Computed properties of MnFe3Pt4 (I4/mmm)

This crystal was derived from MnFe3Ni4 (I4/mmm; itself made from NiFe by substitution) by replacing Ni by Pt.

Structure relaxed by PBE in the program VASP. Relaxed separately: the machine-learned potential PET-OMat-S.

Computing times, on virtual CPUs of a shared server
Method | k-points | One run
PBE (VASP) | 10×10×10 | 2.3 min on 8 CPUs
revTPSS (VASP) | 10×10×10 | 12 min on 16 CPUs
PET-OMat-S | n/a | under 1 s on 1 CPU
One run is the wall time to compute the 8-atom cell from scratch, at fixed geometry with those k-points, plus any analysis of its bands, orbitals and charges, which differs between methods.

The density of states is a broadened average over interpolated bands, and can be 20% or more from the value at the Fermi level itself. The formation energy's elemental references include antiferromagnetic fcc Mn. Bulk MnFe3Pt4 was computed with parallel spins. At its relaxed geometry under PBE, one antiparallel start ends about 55 meV per magnetic atom lower, so the moment, gap and stability given are not the ground state's.

Formation energy (eV/atom): PBE gives −0.242, PET-OMat-S gives −0.253
Spin moment per atom (μB): PBE gives 1.71
Volume per atom (Å³): PBE gives 14.17, PET-OMat-S gives 14.21
Bulk modulus (GPa): PET-OMat-S gives 174
Density of states at E_F (states/eV per atom): PBE gives 0.91

It has no band gap in PBE, and the states at the Fermi level are mainly Fe d and Pt d.

At 0 K, PET-OMat-S finds no imaginary vibration in a supercell of 64 atoms.

The crystal is tetragonal (I4/mmm). Its primitive cell in POSCAR format:
MnFe3Pt4
1.0
3.7485 0 3.8881
3.7485 0 -3.8881
-3.7485 3.8881 0
Mn Fe Pt
1 3 4
Direct
0 0 0
0.5 0 0.5
0 0.5 0.5
0.5 0.5 0
0.5 0.5 0.5
0 0.5 0
0.5 0 0
0 0 0.5